NbOI2 (C2/m)

This crystal was modelled from TaOI2 (C2/m) by replacing Ta by Nb.

HSE06+D3: hybrid DFT (VASP), gave the structure
r2SCAN+D3(BJ): meta-GGA DFT (our DFT code), relaxed for itself
MACE-MPA-0+D3(BJ): machine-learned potential, relaxed for itself
r2SCAN+rVV10: meta-GGA DFT (VASP), at the HSE06+D3 geometry

Computing times, on virtual CPUs of a shared AMD EPYC server
Method | k-points | One run
HSE06+D3 (VASP) | 3×2×3 | not given
r2SCAN+D3(BJ) (our DFT code) | 6×4×6 | 78 s on 1 CPU
r2SCAN+rVV10 (VASP) | 6×4×6 | not given
DD-RSH-CAM (our DFT code) | 4×2×4 | 2.3 min on 1 CPU
MACE-MPA-0+D3(BJ) | n/a | under 1 s on 1 CPU
One run is the wall time to compute the 8-atom cell from scratch, at fixed geometry with those k-points, plus any analysis of its bands, orbitals and charges, which differs between methods. One run of DD-RSH-CAM (our DFT code) leaves out the run for its permittivity. Semilocal runs correct the energies, forces and stresses of HSE06+D3 (VASP) for a coarse k-mesh, and a single run's time leaves them out.

Spin-orbit coupling is left out of the properties listed below, though the crystal holds I. The formation energy's elemental references include the I2 molecule. HSE06+D3 (VASP): In tests on layered crystals, this functional mostly had a layer's own lattice within 1%, but put the layers 2 to 3% too far apart. The HSE06+D3 k-mesh is coarse, which can put its gap about 0.1 eV off.

The crystal is monoclinic (C2/m). Its primitive cell in POSCAR format:
NbOI2
1.0
0 3.8462 0
-2.0038 0 7.2167
7.8689 -1.9231 0.0293
O I Nb
2 4 2
Direct
0.5003 0.2879 0.0006
0.4997 0.7121 0.9994
0.1231 0.0677 0.2463
0.8769 0.9323 0.7537
0.15 0.5844 0.3
0.85 0.4156 0.7
0.0003 0.293 0.0007
0.9997 0.707 0.9993

Nb has 4 I at 2.75 to 2.88 and 2 O at 1.92 Å.

Property | HSE06+D3 | r2SCAN+D3(BJ) | MACE-MPA-0+D3(BJ) | r2SCAN+rVV10
Band gap (eV) | 1.59 | 0.93 | n/a | 0.93
Formation energy (eV/atom) | n/a | −1.631 | −1.557 | n/a
Volume per atom (Å³) | 27.33 | 27.10 | 27.58 | n/a

In HSE06+D3 the gap is nearly direct.

A sample of this composition has been made, with a cell that fits C2 (quoted by Wang et al., 2025).

At 0 K, HSE06+D3 finds it unstable, with imaginary vibration at the zone centre (down to 122i cm⁻¹).